Relaxed structures: Sn3Si5GeC3

Biaxial strain was applied to Sn3Si5GeC3 in the (001) plane. Positive strain is tensile. Indices refer to the conventional cell of the ordered crystal (Cm). On the hexagonal axes of the simpler crystal in which Si and Ge aren't told apart, (001) is of the type {0001}. The atoms and the rest of the lattice relaxed, so that the only stress is the imposed one.

Sn3Si5GeC3 (Cm), relaxed in LDA (VASP):
{"group": "Cm", "cell": {"a": 6.384, "b": 11.057, "c": 6.46, "beta": 109.23}, "sites": [["C", "2a", 0.173, 0.5, 0.0176], ["C", "4b", 0.175, 0.1663, 0.0255], ["Ge", "2a", 0.2817, 0.5, 0.3449], ["Si", "2a", 0.1688, 0, 0.4831], ["Si", "4b", 0.1568, 0.3289, 0.4824], ["Si", "4b", 0.278, 0.1664, 0.3344], ["Sn", "2a", 0.3031, 0, 0.9066], ["Sn", "4b", 0.3019, 0.3329, 0.9066]]}

Sn3Si5GeC3 (Cm), relaxed in vdW-DF2 (VASP):
{"group": "Cm", "cell": {"a": 6.621, "b": 11.467, "c": 6.655, "beta": 109.36}, "sites": [["C", "2a", 0.1735, 0.5, 0.0196], ["C", "4b", 0.177, 0.1663, 0.0312], ["Ge", "2a", 0.2824, 0.5, 0.3469], ["Si", "2a", 0.1679, 0, 0.4783], ["Si", "4b", 0.1548, 0.3284, 0.4777], ["Si", "4b", 0.2788, 0.1664, 0.3369], ["Sn", "2a", 0.3024, 0, 0.9045], ["Sn", "4b", 0.3012, 0.3327, 0.9046]]}

Sn3Si5GeC3 (Cm), relaxed in r2SCAN+D3(BJ)-ATM (our DFT code):
{"group": "Cm", "cell": {"a": 6.406, "b": 11.096, "c": 6.473, "beta": 109.26}, "sites": [["C", "2a", 0.1732, 0.5, 0.0184], ["C", "4b", 0.1751, 0.1664, 0.0257], ["Ge", "2a", 0.2816, 0.5, 0.3447], ["Si", "2a", 0.1676, 0, 0.4825], ["Si", "4b", 0.1572, 0.3294, 0.4819], ["Si", "4b", 0.2783, 0.1664, 0.3351], ["Sn", "2a", 0.3029, 0, 0.9063], ["Sn", "4b", 0.3017, 0.3329, 0.9063]]}

Sn3Si5GeC3 (Cm), relaxed in HISS+SOC (our DFT code):
{"group": "Cm", "cell": {"a": 6.371, "b": 11.034, "c": 6.438, "beta": 109.26}, "sites": [["C", "2a", 0.1729, 0.5, 0.0177], ["C", "4b", 0.1749, 0.1664, 0.025], ["Ge", "2a", 0.2814, 0.5, 0.3441], ["Si", "2a", 0.1673, 0, 0.4828], ["Si", "4b", 0.1575, 0.3296, 0.4822], ["Si", "4b", 0.2784, 0.1664, 0.3353], ["Sn", "2a", 0.3031, 0, 0.9068], ["Sn", "4b", 0.3019, 0.333, 0.9068]]}

Sn3Si5GeC3 (Cm), -3% biaxial strain in the (001) plane, relaxed in r2SCAN (our DFT code):
{"group": "Cm", "cell": {"a": 6.234, "b": 10.798, "c": 6.534, "beta": 108.53}, "sites": [["C", "2a", 0.1737, 0.5, 0.0199], ["C", "4b", 0.1758, 0.1664, 0.0275], ["Ge", "2a", 0.2803, 0.5, 0.3412], ["Si", "2a", 0.1689, 0, 0.4858], ["Si", "4b", 0.158, 0.3292, 0.4852], ["Si", "4b", 0.2773, 0.1664, 0.3322], ["Sn", "2a", 0.3021, 0, 0.9045], ["Sn", "4b", 0.3014, 0.3329, 0.9045]]}

Sn3Si5GeC3 (Cm), -3% biaxial strain in the (001) plane, relaxed in PBEsol (our DFT code):
{"group": "Cm", "cell": {"a": 6.214, "b": 10.762, "c": 6.541, "beta": 108.43}, "sites": [["C", "2a", 0.1597, 0.5, 0.9801], ["C", "4b", 0.1578, 0.1664, 0.9734], ["Ge", "2a", 0.0535, 0.5, 0.6602], ["Si", "2a", 0.1632, 0, 0.512], ["Si", "4b", 0.0566, 0.1664, 0.6696], ["Si", "4b", 0.1749, 0.3289, 0.5125], ["Sn", "2a", 0.0313, 0, 0.0956], ["Sn", "4b", 0.0319, 0.3329, 0.0955]]}

Sn3Si5GeC3 (Cm), -3% biaxial strain in the (001) plane, relaxed in vdW-DF2 (VASP):
{"group": "Cm", "cell": {"a": 6.422, "b": 11.123, "c": 6.682, "beta": 108.68}, "sites": [["C", "2a", 0.1596, 0.5, 0.9797], ["C", "4b", 0.1561, 0.1663, 0.9681], ["Ge", "2a", 0.052, 0.5, 0.6558], ["Si", "2a", 0.1644, 0, 0.5187], ["Si", "4b", 0.0552, 0.1664, 0.6653], ["Si", "4b", 0.1775, 0.3283, 0.5193], ["Sn", "2a", 0.0319, 0, 0.0969], ["Sn", "4b", 0.0323, 0.3326, 0.0967]]}

Sn3Si5GeC3 (Cm), -3% biaxial strain in the (001) plane, relaxed in r2SCAN+D3(BJ)-ATM (our DFT code):
{"group": "Cm", "cell": {"a": 6.214, "b": 10.763, "c": 6.515, "beta": 108.47}, "sites": [["C", "2a", 0.1596, 0.5, 0.9801], ["C", "4b", 0.1576, 0.1664, 0.9727], ["Ge", "2a", 0.0531, 0.5, 0.6589], ["Si", "2a", 0.1643, 0, 0.5137], ["Si", "4b", 0.0561, 0.1664, 0.668], ["Si", "4b", 0.1753, 0.3292, 0.5143], ["Sn", "2a", 0.0313, 0, 0.0958], ["Sn", "4b", 0.0319, 0.3329, 0.0957]]}

Sn3Si5GeC3 (Cm), -3% biaxial strain in the (001) plane, relaxed in HSE06 (our DFT code):
{"group": "Cm", "cell": {"a": 6.215, "b": 10.765, "c": 6.513, "beta": 108.55}, "sites": [["C", "2a", 0.1734, 0.5, 0.0189], ["C", "4b", 0.1755, 0.1664, 0.0267], ["Ge", "2a", 0.2802, 0.5, 0.3407], ["Si", "2a", 0.1693, 0, 0.4863], ["Si", "4b", 0.1582, 0.3291, 0.4858], ["Si", "4b", 0.2774, 0.1664, 0.3323], ["Sn", "2a", 0.302, 0, 0.9047], ["Sn", "4b", 0.3015, 0.3328, 0.9048]]}

Sn3Si5GeC3 (Cm), -3% biaxial strain in the (001) plane, relaxed in HISS+SOC (our DFT code):
{"group": "Cm", "cell": {"a": 6.18, "b": 10.703, "c": 6.479, "beta": 108.55}, "sites": [["C", "2a", 0.1733, 0.5, 0.0189], ["C", "4b", 0.1753, 0.1664, 0.0262], ["Ge", "2a", 0.2801, 0.5, 0.3404], ["Si", "2a", 0.169, 0, 0.4866], ["Si", "4b", 0.1586, 0.3293, 0.4861], ["Si", "4b", 0.2774, 0.1664, 0.3322], ["Sn", "2a", 0.3021, 0, 0.9049], ["Sn", "4b", 0.3015, 0.3329, 0.9051]]}

Sn3Si5GeC3 (Cm), -1.5% biaxial strain in the (001) plane, relaxed in r2SCAN (our DFT code):
{"group": "Cm", "cell": {"a": 6.331, "b": 10.965, "c": 6.511, "beta": 108.9}, "sites": [["C", "2a", 0.1734, 0.5, 0.0192], ["C", "4b", 0.1755, 0.1664, 0.0266], ["Ge", "2a", 0.281, 0.5, 0.343], ["Si", "2a", 0.1681, 0, 0.4839], ["Si", "4b", 0.1576, 0.3293, 0.4834], ["Si", "4b", 0.2778, 0.1664, 0.3337], ["Sn", "2a", 0.3025, 0, 0.9055], ["Sn", "4b", 0.3016, 0.3329, 0.9055]]}

Sn3Si5GeC3 (Cm), -1.5% biaxial strain in the (001) plane, relaxed in PBEsol (our DFT code):
{"group": "Cm", "cell": {"a": 6.31, "b": 10.928, "c": 6.502, "beta": 108.81}, "sites": [["C", "2a", 0.1734, 0.5, 0.0188], ["C", "4b", 0.1752, 0.1664, 0.0257], ["Ge", "2a", 0.2807, 0.5, 0.3424], ["Si", "2a", 0.1689, 0, 0.4853], ["Si", "4b", 0.1576, 0.3291, 0.4846], ["Si", "4b", 0.2775, 0.1664, 0.3328], ["Sn", "2a", 0.3028, 0, 0.9057], ["Sn", "4b", 0.3018, 0.3329, 0.9057]]}

Sn3Si5GeC3 (Cm), -1.5% biaxial strain in the (001) plane, relaxed in vdW-DF2 (VASP):
{"group": "Cm", "cell": {"a": 6.521, "b": 11.295, "c": 6.667, "beta": 109.02}, "sites": [["C", "2a", 0.1737, 0.5, 0.0199], ["C", "4b", 0.1772, 0.1663, 0.0315], ["Ge", "2a", 0.2818, 0.5, 0.3456], ["Si", "2a", 0.1683, 0, 0.4797], ["Si", "4b", 0.1553, 0.3284, 0.4791], ["Si", "4b", 0.2785, 0.1664, 0.3359], ["Sn", "2a", 0.302, 0, 0.9038], ["Sn", "4b", 0.3012, 0.3327, 0.904]]}

Sn3Si5GeC3 (Cm), -1.5% biaxial strain in the (001) plane, relaxed in r2SCAN+D3(BJ)-ATM (our DFT code):
{"group": "Cm", "cell": {"a": 6.31, "b": 10.929, "c": 6.493, "beta": 108.89}, "sites": [["C", "2a", 0.1599, 0.5, 0.9809], ["C", "4b", 0.158, 0.1664, 0.9736], ["Ge", "2a", 0.0523, 0.5, 0.6569], ["Si", "2a", 0.165, 0, 0.5157], ["Si", "4b", 0.0555, 0.1664, 0.6664], ["Si", "4b", 0.1756, 0.3293, 0.5163], ["Sn", "2a", 0.0309, 0, 0.0947], ["Sn", "4b", 0.0318, 0.3329, 0.0946]]}

Sn3Si5GeC3 (Cm), -1.5% biaxial strain in the (001) plane, relaxed in HSE06 (our DFT code):
{"group": "Cm", "cell": {"a": 6.312, "b": 10.932, "c": 6.49, "beta": 108.91}, "sites": [["C", "2a", 0.1602, 0.5, 0.9818], ["C", "4b", 0.1581, 0.1663, 0.9741], ["Ge", "2a", 0.0524, 0.5, 0.6573], ["Si", "2a", 0.1649, 0, 0.5158], ["Si", "4b", 0.0554, 0.1664, 0.6659], ["Si", "4b", 0.1757, 0.3292, 0.5163], ["Sn", "2a", 0.0307, 0, 0.0942], ["Sn", "4b", 0.0316, 0.3329, 0.0941]]}

Sn3Si5GeC3 (Cm), -1.5% biaxial strain in the (001) plane, relaxed in HISS+SOC (our DFT code):
{"group": "Cm", "cell": {"a": 6.276, "b": 10.868, "c": 6.456, "beta": 108.9}, "sites": [["C", "2a", 0.1731, 0.5, 0.0181], ["C", "4b", 0.1751, 0.1664, 0.0256], ["Ge", "2a", 0.2807, 0.5, 0.3423], ["Si", "2a", 0.168, 0, 0.4845], ["Si", "4b", 0.1579, 0.3295, 0.484], ["Si", "4b", 0.2779, 0.1664, 0.3339], ["Sn", "2a", 0.3027, 0, 0.9059], ["Sn", "4b", 0.3018, 0.3329, 0.906]]}

Sn3Si5GeC3 (Cm), +1.5% biaxial strain in the (001) plane, relaxed in r2SCAN (our DFT code):
{"group": "Cm", "cell": {"a": 6.523, "b": 11.299, "c": 6.474, "beta": 109.62}, "sites": [["C", "2a", 0.1603, 0.5, 0.9819], ["C", "4b", 0.1583, 0.1664, 0.9745], ["Ge", "2a", 0.0512, 0.5, 0.6539], ["Si", "2a", 0.1666, 0, 0.5195], ["Si", "4b", 0.0546, 0.1664, 0.6635], ["Si", "4b", 0.1767, 0.3295, 0.5201], ["Sn", "2a", 0.0299, 0, 0.0929], ["Sn", "4b", 0.0314, 0.333, 0.0929]]}

Sn3Si5GeC3 (Cm), +1.5% biaxial strain in the (001) plane, relaxed in PBEsol (our DFT code):
{"group": "Cm", "cell": {"a": 6.502, "b": 11.261, "c": 6.459, "beta": 109.6}, "sites": [["C", "2a", 0.173, 0.5, 0.0176], ["C", "4b", 0.1747, 0.1663, 0.0245], ["Ge", "2a", 0.2821, 0.5, 0.3459], ["Si", "2a", 0.1674, 0, 0.4814], ["Si", "4b", 0.1566, 0.3293, 0.4807], ["Si", "4b", 0.2786, 0.1664, 0.336], ["Sn", "2a", 0.3036, 0, 0.9076], ["Sn", "4b", 0.3021, 0.333, 0.9076]]}

Sn3Si5GeC3 (Cm), +1.5% biaxial strain in the (001) plane, relaxed in vdW-DF2 (VASP):
{"group": "Cm", "cell": {"a": 6.72, "b": 11.639, "c": 6.646, "beta": 109.69}, "sites": [["C", "2a", 0.1599, 0.5, 0.9806], ["C", "4b", 0.1564, 0.1663, 0.969], ["Ge", "2a", 0.0505, 0.5, 0.652], ["Si", "2a", 0.1659, 0, 0.5231], ["Si", "4b", 0.0542, 0.1664, 0.6621], ["Si", "4b", 0.179, 0.3284, 0.5237], ["Sn", "2a", 0.0305, 0, 0.0949], ["Sn", "4b", 0.0321, 0.3328, 0.0949]]}

Sn3Si5GeC3 (Cm), +1.5% biaxial strain in the (001) plane, relaxed in r2SCAN+D3(BJ)-ATM (our DFT code):
{"group": "Cm", "cell": {"a": 6.502, "b": 11.262, "c": 6.455, "beta": 109.61}, "sites": [["C", "2a", 0.173, 0.5, 0.0179], ["C", "4b", 0.1749, 0.1664, 0.0252], ["Ge", "2a", 0.2822, 0.5, 0.3463], ["Si", "2a", 0.1669, 0, 0.4808], ["Si", "4b", 0.1567, 0.3295, 0.4802], ["Si", "4b", 0.2787, 0.1664, 0.3365], ["Sn", "2a", 0.3034, 0, 0.9071], ["Sn", "4b", 0.3019, 0.333, 0.907]]}

Sn3Si5GeC3 (Cm), +1.5% biaxial strain in the (001) plane, relaxed in HSE06 (our DFT code):
{"group": "Cm", "cell": {"a": 6.504, "b": 11.265, "c": 6.454, "beta": 109.62}, "sites": [["C", "2a", 0.1728, 0.5, 0.0173], ["C", "4b", 0.1748, 0.1663, 0.0249], ["Ge", "2a", 0.2821, 0.5, 0.3461], ["Si", "2a", 0.167, 0, 0.4806], ["Si", "4b", 0.1566, 0.3294, 0.48], ["Si", "4b", 0.2789, 0.1664, 0.3369], ["Sn", "2a", 0.3035, 0, 0.9074], ["Sn", "4b", 0.302, 0.333, 0.9074]]}

Sn3Si5GeC3 (Cm), +1.5% biaxial strain in the (001) plane, relaxed in HISS+SOC (our DFT code):
{"group": "Cm", "cell": {"a": 6.467, "b": 11.199, "c": 6.422, "beta": 109.62}, "sites": [["C", "2a", 0.1728, 0.5, 0.0173], ["C", "4b", 0.1747, 0.1664, 0.0246], ["Ge", "2a", 0.282, 0.5, 0.3457], ["Si", "2a", 0.1666, 0, 0.4811], ["Si", "4b", 0.157, 0.3297, 0.4805], ["Si", "4b", 0.2788, 0.1664, 0.3367], ["Sn", "2a", 0.3035, 0, 0.9075], ["Sn", "4b", 0.302, 0.333, 0.9075]]}

Sn3Si5GeC3 (Cm), +3% biaxial strain in the (001) plane, relaxed in r2SCAN (our DFT code):
{"group": "Cm", "cell": {"a": 6.62, "b": 11.466, "c": 6.459, "beta": 109.97}, "sites": [["C", "2a", 0.1604, 0.5, 0.9823], ["C", "4b", 0.1584, 0.1664, 0.9748], ["Ge", "2a", 0.0507, 0.5, 0.6525], ["Si", "2a", 0.1672, 0, 0.5211], ["Si", "4b", 0.0542, 0.1664, 0.6622], ["Si", "4b", 0.1772, 0.3296, 0.5217], ["Sn", "2a", 0.0295, 0, 0.0922], ["Sn", "4b", 0.0313, 0.333, 0.0922]]}

Sn3Si5GeC3 (Cm), +3% biaxial strain in the (001) plane, relaxed in PBEsol (our DFT code):
{"group": "Cm", "cell": {"a": 6.598, "b": 11.428, "c": 6.44, "beta": 109.96}, "sites": [["C", "2a", 0.1728, 0.5, 0.0172], ["C", "4b", 0.1745, 0.1663, 0.0241], ["Ge", "2a", 0.2826, 0.5, 0.3474], ["Si", "2a", 0.1667, 0, 0.4796], ["Si", "4b", 0.1561, 0.3294, 0.4789], ["Si", "4b", 0.279, 0.1664, 0.3374], ["Sn", "2a", 0.3041, 0, 0.9084], ["Sn", "4b", 0.3023, 0.333, 0.9083]]}

Sn3Si5GeC3 (Cm), +3% biaxial strain in the (001) plane, relaxed in LDA (VASP):
{"group": "Cm", "cell": {"a": 6.576, "b": 11.389, "c": 6.418, "beta": 109.96}, "sites": [["C", "2a", 0.1726, 0.5, 0.0166], ["C", "4b", 0.1746, 0.1663, 0.0244], ["Ge", "2a", 0.2828, 0.5, 0.3481], ["Si", "2a", 0.1672, 0, 0.4795], ["Si", "4b", 0.1558, 0.3291, 0.4788], ["Si", "4b", 0.279, 0.1664, 0.3373], ["Sn", "2a", 0.304, 0, 0.9083], ["Sn", "4b", 0.3022, 0.333, 0.9083]]}

Sn3Si5GeC3 (Cm), +3% biaxial strain in the (001) plane, relaxed in vdW-DF2 (VASP):
{"group": "Cm", "cell": {"a": 6.819, "b": 11.811, "c": 6.638, "beta": 110.02}, "sites": [["C", "2a", 0.1734, 0.5, 0.0193], ["C", "4b", 0.177, 0.1664, 0.0309], ["Ge", "2a", 0.2831, 0.5, 0.3489], ["Si", "2a", 0.167, 0, 0.4756], ["Si", "4b", 0.1539, 0.3284, 0.475], ["Si", "4b", 0.2794, 0.1664, 0.3387], ["Sn", "2a", 0.3033, 0, 0.9056], ["Sn", "4b", 0.3013, 0.3328, 0.9056]]}

Sn3Si5GeC3 (Cm), +3% biaxial strain in the (001) plane, relaxed in r2SCAN+D3(BJ)-ATM (our DFT code):
{"group": "Cm", "cell": {"a": 6.598, "b": 11.429, "c": 6.44, "beta": 109.97}, "sites": [["C", "2a", 0.1605, 0.5, 0.9825], ["C", "4b", 0.1585, 0.1664, 0.9751], ["Ge", "2a", 0.0506, 0.5, 0.6523], ["Si", "2a", 0.1671, 0, 0.5208], ["Si", "4b", 0.0542, 0.1664, 0.6622], ["Si", "4b", 0.1771, 0.3296, 0.5214], ["Sn", "2a", 0.0295, 0, 0.0923], ["Sn", "4b", 0.0313, 0.333, 0.0923]]}

Sn3Si5GeC3 (Cm), +3% biaxial strain in the (001) plane, relaxed in HSE06 (our DFT code):
{"group": "Cm", "cell": {"a": 6.6, "b": 11.431, "c": 6.439, "beta": 109.97}, "sites": [["C", "2a", 0.1727, 0.5, 0.0171], ["C", "4b", 0.1748, 0.1664, 0.0246], ["Ge", "2a", 0.2826, 0.5, 0.3475], ["Si", "2a", 0.1663, 0, 0.4789], ["Si", "4b", 0.156, 0.3295, 0.4783], ["Si", "4b", 0.2793, 0.1664, 0.3381], ["Sn", "2a", 0.304, 0, 0.9081], ["Sn", "4b", 0.3021, 0.333, 0.9081]]}

Sn3Si5GeC3 (Cm), +3% biaxial strain in the (001) plane, relaxed in HISS+SOC (our DFT code):
{"group": "Cm", "cell": {"a": 6.562, "b": 11.365, "c": 6.407, "beta": 109.97}, "sites": [["C", "2a", 0.1727, 0.5, 0.017], ["C", "4b", 0.1746, 0.1664, 0.0243], ["Ge", "2a", 0.2825, 0.5, 0.3471], ["Si", "2a", 0.1659, 0, 0.4794], ["Si", "4b", 0.1565, 0.3298, 0.4789], ["Si", "4b", 0.2792, 0.1664, 0.338], ["Sn", "2a", 0.3039, 0, 0.9081], ["Sn", "4b", 0.3021, 0.3331, 0.908]]}

Sn3Si5GeC3 (Cm), +3% biaxial strain in the (001) plane, other dimensions held, relaxed in r2SCAN (our DFT code):
{"group": "Cm", "cell": {"a": 6.62, "b": 11.466, "c": 6.513, "beta": 109.8}, "sites": [["C", "2a", 0.1602, 0.5, 0.9815], ["C", "4b", 0.158, 0.1664, 0.9738], ["Ge", "2a", 0.0511, 0.5, 0.6536], ["Si", "2a", 0.1672, 0, 0.521], ["Si", "4b", 0.0544, 0.1664, 0.663], ["Si", "4b", 0.1772, 0.3296, 0.5216], ["Sn", "2a", 0.0296, 0, 0.0925], ["Sn", "4b", 0.0313, 0.333, 0.0925]]}

Sn3Si5GeC3 (Cm), +3% biaxial strain in the (001) plane, other dimensions held, relaxed in PBEsol (our DFT code):
{"group": "Cm", "cell": {"a": 6.598, "b": 11.428, "c": 6.501, "beta": 109.77}, "sites": [["C", "2a", 0.173, 0.5, 0.018], ["C", "4b", 0.175, 0.1664, 0.0253], ["Ge", "2a", 0.2822, 0.5, 0.3462], ["Si", "2a", 0.1667, 0, 0.4798], ["Si", "4b", 0.1562, 0.3294, 0.4791], ["Si", "4b", 0.2787, 0.1664, 0.3366], ["Sn", "2a", 0.3039, 0, 0.9081], ["Sn", "4b", 0.3022, 0.333, 0.908]]}

Sn3Si5GeC3 (Cm), +3% biaxial strain in the (001) plane, other dimensions held, relaxed in vdW-DF2 (VASP):
{"group": "Cm", "cell": {"a": 6.819, "b": 11.811, "c": 6.678, "beta": 109.9}, "sites": [["C", "2a", 0.1735, 0.5, 0.0198], ["C", "4b", 0.1772, 0.1664, 0.0316], ["Ge", "2a", 0.2829, 0.5, 0.3482], ["Si", "2a", 0.167, 0, 0.4756], ["Si", "4b", 0.1539, 0.3284, 0.475], ["Si", "4b", 0.2792, 0.1664, 0.3382], ["Sn", "2a", 0.3032, 0, 0.9056], ["Sn", "4b", 0.3013, 0.3328, 0.9056]]}

Sn3Si5GeC3 (Cm), +3% biaxial strain in the (001) plane, other dimensions held, relaxed in r2SCAN+D3(BJ)-ATM (our DFT code):
{"group": "Cm", "cell": {"a": 6.598, "b": 11.429, "c": 6.495, "beta": 109.79}, "sites": [["C", "2a", 0.1602, 0.5, 0.9817], ["C", "4b", 0.1581, 0.1664, 0.9741], ["Ge", "2a", 0.051, 0.5, 0.6534], ["Si", "2a", 0.1671, 0, 0.5207], ["Si", "4b", 0.0544, 0.1664, 0.6629], ["Si", "4b", 0.1771, 0.3296, 0.5213], ["Sn", "2a", 0.0297, 0, 0.0925], ["Sn", "4b", 0.0314, 0.333, 0.0926]]}

Sn3Si5GeC3 (Cm), +3% biaxial strain in the (001) plane, other dimensions held, relaxed in HSE06 (our DFT code):
{"group": "Cm", "cell": {"a": 6.6, "b": 11.431, "c": 6.493, "beta": 109.8}, "sites": [["C", "2a", 0.1604, 0.5, 0.9822], ["C", "4b", 0.1582, 0.1664, 0.9744], ["Ge", "2a", 0.0511, 0.5, 0.6536], ["Si", "2a", 0.167, 0, 0.5209], ["Si", "4b", 0.0543, 0.1664, 0.6626], ["Si", "4b", 0.1773, 0.3295, 0.5215], ["Sn", "2a", 0.0295, 0, 0.0921], ["Sn", "4b", 0.0313, 0.333, 0.0921]]}

Sn3Si5GeC3 (Cm), +3% biaxial strain in the (001) plane, other dimensions held, relaxed in HISS+SOC (our DFT code):
{"group": "Cm", "cell": {"a": 6.562, "b": 11.365, "c": 6.46, "beta": 109.8}, "sites": [["C", "2a", 0.1729, 0.5, 0.0178], ["C", "4b", 0.175, 0.1664, 0.0252], ["Ge", "2a", 0.2822, 0.5, 0.3461], ["Si", "2a", 0.166, 0, 0.4796], ["Si", "4b", 0.1566, 0.3298, 0.479], ["Si", "4b", 0.279, 0.1664, 0.3373], ["Sn", "2a", 0.3038, 0, 0.9078], ["Sn", "4b", 0.3021, 0.3331, 0.9078]]}
